Relaxed structures: TlAsTe2

In TlAsTe2, every Te atom was replaced by S or Se. Each began in the structure of TlAsTe2, and the atoms and the lattice relaxed within its symmetry.

TlAsTe2 (R3m), relaxed in vdW-DF3-opt1 (Quantum ESPRESSO):
{"group": "R3m", "cell": {"a": 4.178, "c": 24.029}, "sites": [["As", "3a", 0, 0, 0.1701], ["Te", "3a", 0, 0, 0.5722], ["Te", "3a", 0, 0, 0.7696], ["Tl", "3a", 0, 0, 0.0012]]}

TlAsTe2 (R3m), relaxed in WC (GPAW):
{"group": "R3m", "cell": {"a": 4.148, "c": 23.758}, "sites": [["As", "3a", 0, 0, 0.1701], ["Te", "3a", 0, 0, 0.5723], ["Te", "3a", 0, 0, 0.7697], ["Tl", "3a", 0, 0, 0.001]]}

TlAsTe2 (R3m), relaxed in r2SCAN+SOC (our DFT code):
{"group": "R3m", "cell": {"a": 4.206, "c": 24.481}, "sites": [["As", "3a", 0, 0, 0.8298], ["Te", "3a", 0, 0, 0.2264], ["Te", "3a", 0, 0, 0.4271], ["Tl", "3a", 0, 0, 0.0034]]}

TlAsTe2 (R3m), relaxed in LC-ωPBE+SOC (our DFT code):
{"group": "R3m", "cell": {"a": 4.103, "c": 25.412}, "sites": [["As", "3a", 0, 0, 0.829], ["Te", "3a", 0, 0, 0.2194], ["Te", "3a", 0, 0, 0.4276], ["Tl", "3a", 0, 0, 0.0108]]}

TlAsTe2 (R3m), relaxed in LDA (CP2K):
{"group": "R3m", "cell": {"a": 4.137, "c": 23.656}, "sites": [["As", "3a", 0, 0, 0.8298], ["Te", "3a", 0, 0, 0.2308], ["Te", "3a", 0, 0, 0.4272], ["Tl", "3a", 0, 0, 0.999]]}

TlAsS2 (R3m), unstable to distortion according to a learned potential, relaxed in HSE06 (our DFT code):
{"group": "R3m", "cell": {"a": 3.741, "c": 23.115}, "sites": [["As", "3a", 0, 0, 0.8291], ["S", "3a", 0, 0, 0.2193], ["S", "3a", 0, 0, 0.4302], ["Tl", "3a", 0, 0, 0.0082]]}

TlAsS2 (R3m), unstable to distortion according to a learned potential, relaxed in PBEsol (our DFT code):
{"group": "R3m", "cell": {"a": 3.71, "c": 22.304}, "sites": [["As", "3a", 0, 0, 0.8297], ["S", "3a", 0, 0, 0.2246], ["S", "3a", 0, 0, 0.4303], ["Tl", "3a", 0, 0, 0.0023]]}

TlAsS2 (R3m), unstable to distortion according to a learned potential, relaxed in r2SCAN (our DFT code):
{"group": "R3m", "cell": {"a": 3.754, "c": 22.839}, "sites": [["As", "3a", 0, 0, 0.1705], ["S", "3a", 0, 0, 0.5699], ["S", "3a", 0, 0, 0.778], ["Tl", "3a", 0, 0, 0.9948]]}

TlAsS2 (R3m), unstable to distortion according to a learned potential, relaxed in WC (GPAW):
{"group": "R3m", "cell": {"a": 3.712, "c": 22.266}, "sites": [["As", "3a", 0, 0, 0.8297], ["S", "3a", 0, 0, 0.225], ["S", "3a", 0, 0, 0.43], ["Tl", "3a", 0, 0, 0.0021]]}

TlAsS2 (R3m), unstable to distortion according to a learned potential, relaxed in r2SCAN+SOC (our DFT code):
{"group": "R3m", "cell": {"a": 3.747, "c": 22.994}, "sites": [["As", "3a", 0, 0, 0.8293], ["S", "3a", 0, 0, 0.2207], ["S", "3a", 0, 0, 0.4294], ["Tl", "3a", 0, 0, 0.0073]]}

TlAsS2 (R3m), unstable to distortion according to a learned potential, relaxed in LC-ωPBE+SOC (our DFT code):
{"group": "R3m", "cell": {"a": 3.684, "c": 23.735}, "sites": [["As", "3a", 0, 0, 0.8283], ["S", "3a", 0, 0, 0.2151], ["S", "3a", 0, 0, 0.4296], ["Tl", "3a", 0, 0, 0.0138]]}

TlAsS2 (R3m), unstable to distortion according to a learned potential, relaxed in LDA (CP2K):
{"group": "R3m", "cell": {"a": 3.683, "c": 22.077}, "sites": [["As", "3a", 0, 0, 0.1703], ["S", "3a", 0, 0, 0.57], ["S", "3a", 0, 0, 0.7742], ["Tl", "3a", 0, 0, 0.9987]]}

TlAsSe2 (R3m), unstable to distortion according to a learned potential, relaxed in PBEsol (our DFT code):
{"group": "R3m", "cell": {"a": 3.882, "c": 22.824}, "sites": [["As", "3a", 0, 0, 0.8299], ["Se", "3a", 0, 0, 0.2274], ["Se", "3a", 0, 0, 0.429], ["Tl", "3a", 0, 0, 0.0006]]}

TlAsSe2 (R3m), unstable to distortion according to a learned potential, relaxed in r2SCAN (our DFT code):
{"group": "R3m", "cell": {"a": 3.927, "c": 23.393}, "sites": [["As", "3a", 0, 0, 0.8297], ["Se", "3a", 0, 0, 0.2247], ["Se", "3a", 0, 0, 0.429], ["Tl", "3a", 0, 0, 0.0034]]}

TlAsSe2 (R3m), unstable to distortion according to a learned potential, relaxed in vdW-DF3-opt1 (Quantum ESPRESSO):
{"group": "R3m", "cell": {"a": 3.908, "c": 22.969}, "sites": [["As", "3a", 0, 0, 0.8299], ["Se", "3a", 0, 0, 0.2279], ["Se", "3a", 0, 0, 0.4288], ["Tl", "3a", 0, 0, 0.0002]]}

TlAsSe2 (R3m), unstable to distortion according to a learned potential, relaxed in WC (GPAW):
{"group": "R3m", "cell": {"a": 3.886, "c": 22.78}, "sites": [["As", "3a", 0, 0, 0.1701], ["Se", "3a", 0, 0, 0.5714], ["Se", "3a", 0, 0, 0.7722], ["Tl", "3a", 0, 0, 0.9995]]}

TlAsSe2 (R3m), unstable to distortion according to a learned potential, relaxed in r2SCAN+SOC (our DFT code):
{"group": "R3m", "cell": {"a": 3.922, "c": 23.476}, "sites": [["As", "3a", 0, 0, 0.1704], ["Se", "3a", 0, 0, 0.5718], ["Se", "3a", 0, 0, 0.7763], ["Tl", "3a", 0, 0, 0.9947]]}

TlAsSe2 (R3m), unstable to distortion according to a learned potential, relaxed in LC-ωPBE+SOC (our DFT code):
{"group": "R3m", "cell": {"a": 3.836, "c": 24.361}, "sites": [["As", "3a", 0, 0, 0.1715], ["Se", "3a", 0, 0, 0.5716], ["Se", "3a", 0, 0, 0.7826], ["Tl", "3a", 0, 0, 0.9876]]}

TlAsSe2 (R3m), unstable to distortion according to a learned potential, relaxed in LDA (CP2K):
{"group": "R3m", "cell": {"a": 3.858, "c": 22.571}, "sites": [["As", "3a", 0, 0, 0.1702], ["Se", "3a", 0, 0, 0.5716], ["Se", "3a", 0, 0, 0.7715], ["Tl", "3a", 0, 0, 0.9999]]}

TlAsSe2 (R3m), held on the lattice of TlAsTe2, relaxed in HSE06 (our DFT code):
{"group": "R3m", "cell": {"a": 4.186, "c": 24.482}, "sites": [["As", "3a", 0, 0, 0.8274], ["Se", "3a", 0, 0, 0.2124], ["Se", "3a", 0, 0, 0.4298], ["Tl", "3a", 0, 0, 0.0172]]}

TlAsSe2 (R3m), held on the lattice of TlAsTe2, relaxed in PBEsol (our DFT code):
{"group": "R3m", "cell": {"a": 4.15, "c": 23.831}, "sites": [["As", "3a", 0, 0, 0.8282], ["Se", "3a", 0, 0, 0.216], ["Se", "3a", 0, 0, 0.4289], ["Tl", "3a", 0, 0, 0.0138]]}

TlAsSe2 (R3m), held on the lattice of TlAsTe2, relaxed in r2SCAN (our DFT code):
{"group": "R3m", "cell": {"a": 4.207, "c": 24.47}, "sites": [["As", "3a", 0, 0, 0.8278], ["Se", "3a", 0, 0, 0.2137], ["Se", "3a", 0, 0, 0.4289], ["Tl", "3a", 0, 0, 0.0164]]}

TlAsSe2 (R3m), held on the lattice of TlAsTe2, relaxed in WC (GPAW):
{"group": "R3m", "cell": {"a": 4.148, "c": 23.757}, "sites": [["As", "3a", 0, 0, 0.8283], ["Se", "3a", 0, 0, 0.2166], ["Se", "3a", 0, 0, 0.4285], ["Tl", "3a", 0, 0, 0.0133]]}

TlAsSe2 (R3m), held on the lattice of TlAsTe2, relaxed in r2SCAN+SOC (our DFT code):
{"group": "R3m", "cell": {"a": 4.206, "c": 24.469}, "sites": [["As", "3a", 0, 0, 0.8277], ["Se", "3a", 0, 0, 0.2132], ["Se", "3a", 0, 0, 0.4285], ["Tl", "3a", 0, 0, 0.0174]]}

TlAsSe2 (R3m), held on the lattice of TlAsTe2, relaxed in LC-ωPBE+SOC (our DFT code):
{"group": "R3m", "cell": {"a": 4.103, "c": 25.405}, "sites": [["As", "3a", 0, 0, 0.1739], ["Se", "3a", 0, 0, 0.5694], ["Se", "3a", 0, 0, 0.7922], ["Tl", "3a", 0, 0, 0.9777]]}

TlAsSe2 (R3m), held on the lattice of TlAsTe2, relaxed in LDA (CP2K):
{"group": "R3m", "cell": {"a": 4.137, "c": 23.656}, "sites": [["As", "3a", 0, 0, 0.8283], ["Se", "3a", 0, 0, 0.2169], ["Se", "3a", 0, 0, 0.4283], ["Tl", "3a", 0, 0, 0.0134]]}
